Crystal record: ScTaFe3Pt3 (P-4m2)

The starting structure is that of TiCo3 (Pm-3m), with Ti replaced by equal parts of Sc and Ta and Co replaced by equal parts of Fe and Pt in one ordered arrangement.

The geometry is from PBE (our DFT code, 420 eV cutoff) under symmetry constraints. Single-point runs followed with rSCAN (VASP) and AM05 (VASP). Values from the machine-learned potential PET-OMat-S follow a separate relaxation.

Computing times, on virtual CPUs of a shared Intel Xeon (Granite Rapids) server
Method | k-points | One run
PBE (our DFT code) | 10×10×5 | 1.9 min on 4 CPUs
AM05 (VASP) | 10×10×5 | not given
rSCAN (VASP) | 10×10×5 | not given
PET-OMat-S | n/a | under 1 s on 1 CPU
One run is the wall time to compute the 8-atom cell from scratch, at fixed geometry with those k-points, plus any analysis of its bands, orbitals and charges, which differs between methods.

The density of states is a broadened average over interpolated bands, and can be 20% or more from the value at the Fermi level itself. The spins were started parallel, and another order may lie lower.

data_ScTaFe3Pt3
_symmetry_space_group_name_H-M 'P-4m2'
_symmetry_Int_Tables_number 115
_cell_length_a 3.848
_cell_length_b 3.848
_cell_length_c 7.941
_cell_angle_alpha 90
_cell_angle_beta 90
_cell_angle_gamma 90
loop_
_atom_site_label
_atom_site_fract_x
_atom_site_fract_y
_atom_site_fract_z
Sc1 0 0 0
Fe1 0 0.5 0.2665
Fe2 0.5 0.5 0.5
Ta1 0 0 0.5
Pt1 0.5 0 0.2607
Pt2 0.5 0.5 0

At 0 K, PET-OMat-S finds no imaginary vibration in a supercell of 32 atoms.

Property | Method and value
Formation energy (eV/atom) | PBE gives −0.541, PET-OMat-S gives −0.524
Spin moment per atom (μB) | PBE gives 0.71, rSCAN gives 0.73, AM05 gives 0.71
Volume per atom (Å³) | PBE gives 14.70, PET-OMat-S gives 14.69
Bulk modulus (GPa) | PET-OMat-S gives 118
Density of states at E_F (states/eV per atom) | PBE gives 0.60, rSCAN gives 0.40, AM05 gives 0.67

It has no band gap in PBE, and the states at the Fermi level are mainly Fe d.